Na2Ni2PdSe4 (C2/m)

This crystal was derived from Cs2Pd3Se4 (Fmmm) by replacing Cs by Na, then replacing 66.7% of the Pd by Ni in an ordered pattern.

Method
r2SCAN: meta-GGA DFT (our DFT code), gave the structure
HSE06: hybrid DFT (VASP), relaxed for itself
PBEsol: plane-wave DFT (our DFT code), relaxed for itself

Computing times, on virtual CPUs of a shared AMD EPYC server
Method | k-points | One run
r2SCAN (our DFT code) | 6×6×6 | 1.9 min on 1 CPU
PBEsol (our DFT code) | 6×6×6 | 95 s on 1 CPU
r2SCAN+rVV10 (our DFT code) | 6×6×6 | 93 s on 1 CPU
HSE06 (VASP) | 3×3×3 | not given
One run is the wall time to compute the 9-atom cell from scratch, at fixed geometry with those k-points, plus any analysis of its bands, orbitals and charges, which differs between methods. Semilocal runs correct the energies, forces and stresses of HSE06 (VASP) for a coarse k-mesh, and a single run's time leaves them out.

The properties listed below are for a state with no moment on Ni. The HSE06 k-mesh is coarse, which can put its gap about 0.05 eV off.

Properties
Property | Method and value
Band gap (eV) | r2SCAN gives 0.30, HSE06 gives 1.27, PBEsol gives 0.00
Formation energy (eV/atom) | r2SCAN gives −0.637, HSE06 gives −0.753, PBEsol gives −0.539
Volume per atom (Å³) | r2SCAN gives 21.38, HSE06 gives 21.89, PBEsol gives 20.49
Bulk modulus (GPa) | PBEsol gives 30
Harmonic-mean electron mass (m_e) | r2SCAN gives 0.476, HSE06 gives 0.472
Harmonic-mean hole mass (m_e) | r2SCAN gives 1.27

In r2SCAN the gap is indirect; the valence edge is mainly Se p and Ni d; the conduction edge is mainly Ni d and Se p. The machine-learned potential MACE-MPA-0 has no result, as it relaxes the crystal to another structure.

Stability
At 0 K, r2SCAN finds a vibration that is very soft or unstable, though PBEsol finds no imaginary vibration at the zone centre. Its r2SCAN energy of mixing from Na2Pd3Se4 and Na2Ni3Se4 in the Fmmm structure is −4 meV/atom.

Structure
The crystal is monoclinic (C2/m). Its primitive cell in POSCAR format:
Na2Ni2PdSe4
1.0
0.4737 5.4438 6.0514
2.9424 0.2565 6.0514
3.416 5.7003 0
Se Ni Pd Na
4 2 1 2
Direct
0.2726 0.9877 0.0347
0.7274 0.0123 0.9653
0.9877 0.2726 0.7051
0.0123 0.7274 0.2949
0 0 0
0.5 0.5 0
0 0 0.5
0.3527 0.3527 0.6473
0.6473 0.6473 0.3527